Relaxed structures: MoAl12

The amount of Ti in MoAl12 was varied, by putting it in place of one Al atom in cells of 26 and 13 atoms. In each cell the atoms and the lattice relaxed.

MoAl12 (Im-3), relaxed in BEEF-vdW (VASP):
{"group": "Im-3", "cell": {"a": 7.566}, "sites": [["Al", "24g", 0, 0.3095, 0.1857], ["Mo", "2a", 0, 0, 0]]}

MoAl12 (Im-3), relaxed in LDA (CP2K):
{"group": "Im-3", "cell": {"a": 7.456}, "sites": [["Al", "24g", 0, 0.3082, 0.1864], ["Mo", "2a", 0, 0, 0]]}

Ti substituting for Al in MoAl12 (Im-3), 4.17% Ti, relaxed in r2SCAN (our DFT code):
26
Lattice="7.4947 0.0369 0 0 0 -7.5389 0.0372 7.5994 0" pbc="T T T"
Al 0.022 2.333 -6.147
Al 2.363 3.814 -6.083
Al 5.16 3.837 -6.115
Al 7.512 5.335 -6.115
Al 6.09 0.036 -5.217
Al 3.746 1.479 -5.165
Al 3.771 6.138 -5.174
Al 1.457 7.597 -5.206
Al 1.436 2.385 -3.769
Al 6.057 2.413 -3.769
Mo 3.748 3.817 -3.769
Al 1.456 5.238 -3.769
Al 6.042 5.252 -3.769
Al 3.746 1.479 -2.374
Al 3.771 6.138 -2.365
Al 6.09 0.036 -2.322
Al 1.457 7.597 -2.333
Al 2.363 3.814 -1.456
Al 0.022 2.333 -1.392
Al 5.16 3.837 -1.424
Al 7.512 5.335 -1.424
Al 2.345 1.385 0
Ti 5.22 1.437 0
Al 2.35 6.19 0
Al 5.239 6.205 0
Mo 0.052 7.596 0

Ti substituting for Al in MoAl12 (Im-3), 4.17% Ti, relaxed in PBEsol (our DFT code):
26
Lattice="7.4892 0.0365 0 0 0 -7.5321 0.0368 7.5957 0" pbc="T T T"
Al 0.019 2.339 -6.152
Al 2.363 3.81 -6.082
Al 5.144 3.832 -6.121
Al 7.501 5.321 -6.121
Al 6.092 0.039 -5.213
Al 3.752 1.473 -5.16
Al 3.767 6.141 -5.16
Al 1.45 7.594 -5.194
Al 1.429 2.39 -3.766
Al 6.062 2.424 -3.766
Mo 3.745 3.814 -3.766
Al 1.442 5.224 -3.766
Al 6.043 5.244 -3.766
Al 3.752 1.473 -2.372
Al 3.767 6.141 -2.372
Al 6.092 0.039 -2.319
Al 1.45 7.594 -2.338
Al 0.019 2.339 -1.381
Al 2.363 3.81 -1.45
Al 5.144 3.832 -1.411
Al 7.501 5.321 -1.411
Al 2.363 1.37 0
Ti 5.228 1.433 0
Al 2.352 6.187 0
Al 5.218 6.223 0
Mo 0.056 7.591 0

Ti substituting for Al in MoAl12 (Im-3), 4.17% Ti, relaxed in BEEF-vdW (VASP):
26
Lattice="7.5261 0.0398 0 0 0 -7.5665 0.0402 7.63 0" pbc="T T T"
Al 0.021 2.358 -6.175
Al 2.377 3.827 -6.119
Al 5.178 3.859 -6.15
Al 7.543 5.341 -6.146
Al 6.121 0.04 -5.227
Al 3.765 1.471 -5.18
Al 3.789 6.178 -5.185
Al 1.46 7.628 -5.211
Al 1.429 2.401 -3.783
Al 6.098 2.43 -3.783
Mo 3.765 3.832 -3.783
Al 1.446 5.25 -3.783
Al 6.082 5.271 -3.783
Al 3.765 1.471 -2.386
Al 3.789 6.178 -2.381
Al 1.46 7.628 -2.356
Al 6.121 0.04 -2.339
Al 0.021 2.358 -1.391
Al 2.377 3.827 -1.448
Al 5.178 3.859 -1.417
Al 7.543 5.341 -1.42
Al 2.371 1.38 0
Ti 5.242 1.447 0
Al 2.375 6.215 0
Al 5.245 6.247 0
Mo 0.06 7.624 0

Ti substituting for Al in MoAl12 (Im-3), 4.17% Ti, relaxed in r2SCAN+SOC (our DFT code):
26
Lattice="7.4961 0.0377 0 0 0 -7.5383 0.038 7.5987 0" pbc="T T T"
Al 0.022 2.333 -6.147
Al 2.365 3.813 -6.083
Al 5.161 3.838 -6.115
Al 7.514 5.335 -6.115
Al 6.091 0.036 -5.217
Al 3.748 1.479 -5.165
Al 3.772 6.138 -5.173
Al 1.457 7.597 -5.205
Al 1.437 2.386 -3.769
Al 6.058 2.413 -3.769
Mo 3.75 3.817 -3.769
Al 1.458 5.237 -3.769
Al 6.043 5.252 -3.769
Al 3.748 1.479 -2.373
Al 3.772 6.138 -2.365
Al 6.091 0.036 -2.321
Al 1.457 7.597 -2.333
Al 2.365 3.813 -1.455
Al 0.022 2.333 -1.392
Al 5.161 3.838 -1.423
Al 7.514 5.335 -1.423
Al 2.347 1.383 0
Ti 5.221 1.437 0
Al 2.35 6.188 0
Al 5.24 6.206 0
Mo 0.053 7.596 0

Ti substituting for Al in MoAl12 (Im-3), 4.17% Ti, relaxed in HSE06 (our DFT code):
26
Lattice="7.4997 0.0329 0 0 0 -7.5553 0.0331 7.6115 0" pbc="T T T"
Al 0.023 2.34 -6.168
Al 2.36 3.825 -6.09
Al 5.149 3.831 -6.139
Al 7.508 5.342 -6.134
Al 6.099 0.036 -5.228
Al 3.754 1.476 -5.176
Al 3.769 6.147 -5.177
Al 1.451 7.61 -5.21
Al 1.428 2.393 -3.778
Al 6.064 2.427 -3.778
Mo 3.748 3.819 -3.778
Al 1.442 5.236 -3.778
Al 6.04 5.254 -3.778
Al 3.754 1.476 -2.379
Al 3.769 6.147 -2.379
Al 6.099 0.036 -2.327
Al 1.451 7.61 -2.345
Al 2.36 3.825 -1.465
Al 0.023 2.34 -1.388
Al 5.149 3.831 -1.416
Al 7.508 5.342 -1.421
Mo 0.014 0.001 0
Al 2.364 1.377 0
Ti 5.244 1.42 0
Al 2.353 6.204 0
Al 5.235 6.212 0

Ti substituting for Al in MoAl12 (Im-3), 4.17% Ti, relaxed in LDA (CP2K):
26
Lattice="7.4113 0.0448 0 0 0 -7.4564 0.0452 7.516 0" pbc="T T T"
Al 0.023 2.314 -6.084
Al 5.103 3.802 -6.058
Al 7.428 5.278 -6.051
Al 2.339 3.77 -6.02
Al 6.021 0.045 -5.163
Al 3.714 1.463 -5.113
Al 3.734 6.078 -5.116
Al 1.449 7.516 -5.144
Al 1.419 2.362 -3.728
Al 5.999 2.394 -3.728
Mo 3.711 3.777 -3.728
Al 1.437 5.18 -3.728
Al 5.983 5.202 -3.728
Al 6.021 0.045 -2.293
Al 3.714 1.463 -2.343
Al 3.734 6.078 -2.341
Al 1.449 7.516 -2.313
Al 0.023 2.314 -1.372
Al 2.339 3.77 -1.436
Al 5.103 3.802 -1.399
Al 7.428 5.278 -1.406
Al 2.34 1.357 0
Ti 5.174 1.435 0
Al 2.328 6.114 0
Al 5.173 6.162 0
Mo 0.065 7.512 0

Ti substituting for Al in MoAl12 (Im-3), 8.33% Ti, relaxed in r2SCAN (our DFT code):
13
Lattice="-3.7221 3.8061 3.7468 3.7221 -3.8061 3.7468 3.7784 3.8609 -3.7468" pbc="T T T"
Al 2.363 3.861 -1.423
Mo 7.492 0.061 0
Al 2.312 1.422 0
Ti 5.223 1.443 0
Al 0.025 2.343 1.383
Al 2.363 3.861 1.423
Al 0.028 5.338 1.4
Al 1.412 0.017 2.347
Al 3.75 1.532 2.346
Al 3.747 -1.463 2.364
Al -1.438 2.398 3.747
Al 1.482 2.391 3.747
Al 1.412 0.017 5.147

Ti substituting for Al in MoAl12 (Im-3), 8.33% Ti, relaxed in PBEsol (our DFT code):
13
Lattice="-3.7111 3.7982 3.7449 3.7111 -3.7982 3.7449 3.7767 3.8623 -3.7449" pbc="T T T"
Al 2.363 3.859 -1.425
Mo 7.481 0.068 0
Al 2.328 1.408 0
Ti 5.227 1.453 0
Al 0.026 2.345 1.373
Al 2.363 3.859 1.425
Al 0.036 5.326 1.398
Al 3.748 1.528 2.347
Al 3.737 -1.453 2.372
Al 1.4 0.019 2.354
Al -1.425 2.395 3.745
Al 1.465 2.413 3.745
Al 1.4 0.019 5.135

Ti substituting for Al in MoAl12 (Im-3), 8.33% Ti, relaxed in BEEF-vdW (VASP):
13
Lattice="-3.7299 3.8154 3.7623 3.7299 -3.8154 3.7623 3.7978 3.8817 -3.7623" pbc="T T T"
Al 2.379 3.876 -1.424
Mo 7.522 0.068 0
Al 2.34 1.418 0
Ti 5.245 1.465 0
Al 0.027 2.366 1.383
Al 2.379 3.876 1.424
Al 0.034 5.34 1.401
Al 3.757 -1.45 2.38
Al 1.412 0.025 2.367
Al 3.764 1.525 2.361
Al -1.425 2.401 3.762
Al 1.47 2.42 3.762
Al 1.412 0.025 5.158

Ti substituting for Al in MoAl12 (Im-3), 8.33% Ti, relaxed in r2SCAN+SOC (our DFT code):
13
Lattice="-3.7243 3.806 3.7465 3.7243 -3.806 3.7465 3.7788 3.8591 -3.7465" pbc="T T T"
Al 2.363 3.86 -1.423
Mo 7.495 0.06 0
Al 2.313 1.422 0
Ti 5.224 1.439 0
Al 0.024 2.343 1.383
Al 2.363 3.86 1.423
Al 0.027 5.337 1.4
Al 1.412 0.016 2.348
Al 3.751 1.531 2.346
Al 3.748 -1.463 2.364
Al -1.439 2.399 3.746
Al 1.483 2.388 3.746
Al 1.412 0.016 5.145

Ti substituting for Al in MoAl12 (Im-3), 8.33% Ti, relaxed in HSE06 (our DFT code):
13
Lattice="-3.7279 3.8176 3.757 3.7279 -3.8176 3.757 3.7734 3.8619 -3.757" pbc="T T T"
Al 2.353 3.875 -1.431
Mo 7.488 0.053 0
Al 2.32 1.424 0
Ti 5.232 1.41 0
Al 0.022 2.343 1.38
Al 2.353 3.875 1.431
Al 0.023 5.353 1.408
Al 3.751 1.536 2.349
Al 3.75 -1.474 2.377
Al 1.405 0.006 2.366
Al -1.434 2.425 3.757
Al 1.477 2.383 3.757
Al 1.405 0.006 5.148

Ti substituting for Al in MoAl12 (Im-3), 8.33% Ti, relaxed in LDA (CP2K):
13
Lattice="-3.6641 3.7611 3.7048 3.6641 -3.7611 3.7048 3.7363 3.8318 -3.7048" pbc="T T T"
Al 2.331 3.826 -1.41
Mo 7.394 0.074 0
Al 2.302 1.401 0
Ti 5.167 1.454 0
Al 0.03 2.32 1.364
Al 2.331 3.826 1.41
Al 0.039 5.284 1.389
Al 3.694 -1.441 2.341
Al 1.393 0.022 2.329
Al 3.703 1.522 2.316
Al -1.411 2.361 3.705
Al 1.451 2.389 3.705
Al 1.393 0.022 5.081
